Relaxed structures: WTe2

Sheets with different numbers of (0001) layers were taken from layered WTe2, stacked as in the bulk. Each sheet stands free in vacuum, and its atoms and in-plane lattice relaxed.

WTe2 (P63/mmc), relaxed in rev-vdW-DF2 (Quantum ESPRESSO):
{"group": "P6_3/mmc", "cell": {"a": 3.542, "c": 14.158}, "sites": [["Te", "4f", "1/3", "2/3", 0.6216], ["W", "2c", "1/3", "2/3", 0.25]]}

A sheet of WTe2 (P63/mmc), 2 layers, relaxed in rev-vdW-DF2 (Quantum ESPRESSO):
6
Lattice="3.5395 0 0 -1.7697 3.0653 0 0 0 23.7039" pbc="T T F"
Te 1.77 1.022 6.484
W 0 2.044 8.301
Te 1.77 1.022 10.122
Te 0 2.044 13.582
W 1.77 1.022 15.403
Te 0 2.044 17.22

A sheet of WTe2 (P63/mmc), 3 layers, relaxed in rev-vdW-DF2 (Quantum ESPRESSO):
9
Lattice="3.5399 0 0 -1.7699 3.0656 0 0 0 30.761" pbc="T T F"
Te 1.77 1.022 6.456
W 0 2.044 8.273
Te 1.77 1.022 10.094
Te 0 2.044 13.56
W 1.77 1.022 15.38
Te 0 2.044 17.201
Te 1.77 1.022 20.667
W 0 2.044 22.488
Te 1.77 1.022 24.305
